Relaxed structures: BaTiO3

Biaxial strain was applied to BaTiO3 in the (010) plane. Positive strain is tensile. The atoms and the rest of the lattice relaxed, so that the only stress is the imposed one.

BaTiO3 (Amm2), -1.5% biaxial strain in the (010) plane, relaxed in PBEsol (VASP):
{"group": "Amm2", "cell": {"a": 3.895, "b": 5.695, "c": 5.587}, "sites": [["Ba", "2a", 0, 0, 0.0017], ["O", "2a", 0, 0, 0.4885], ["O", "4e", 0.5, 0.2461, 0.7386], ["Ti", "2b", 0.5, 0, 0.5126]]}

BaTiO3 (Amm2), -0.75% biaxial strain in the (010) plane, relaxed in PBEsol (VASP):
{"group": "Amm2", "cell": {"a": 3.925, "b": 5.674, "c": 5.63}, "sites": [["Ba", "2a", 0, 0, 0.0024], ["O", "2a", 0, 0, 0.4885], ["O", "4e", 0.5, 0.2461, 0.7376], ["Ti", "2b", 0.5, 0, 0.5138]]}

BaTiO3 (Amm2), +0.75% biaxial strain in the (010) plane, relaxed in PBEsol (VASP):
{"group": "Amm2", "cell": {"a": 3.984, "b": 5.637, "c": 5.715}, "sites": [["Ba", "2a", 0, 0, 0.004], ["O", "2a", 0, 0, 0.4886], ["O", "4e", 0.5, 0.246, 0.7354], ["Ti", "2b", 0.5, 0, 0.5166]]}

BaTiO3 (Amm2), +1.5% biaxial strain in the (010) plane, relaxed in PBEsol (VASP):
{"group": "Amm2", "cell": {"a": 4.014, "b": 5.619, "c": 5.757}, "sites": [["Ba", "2a", 0, 0, 0.0049], ["O", "2a", 0, 0, 0.4886], ["O", "4e", 0.5, 0.2461, 0.7342], ["Ti", "2b", 0.5, 0, 0.5179]]}

BaTiO3 (Amm2), +1.5% biaxial strain in the (010) plane, other dimensions held, relaxed in PBEsol (VASP):
{"group": "Amm2", "cell": {"a": 4.014, "b": 5.655, "c": 5.757}, "sites": [["Ba", "2a", 0, 0, 0.0055], ["O", "2a", 0, 0, 0.4881], ["O", "4e", 0.5, 0.2453, 0.7337], ["Ti", "2b", 0.5, 0, 0.5189]]}
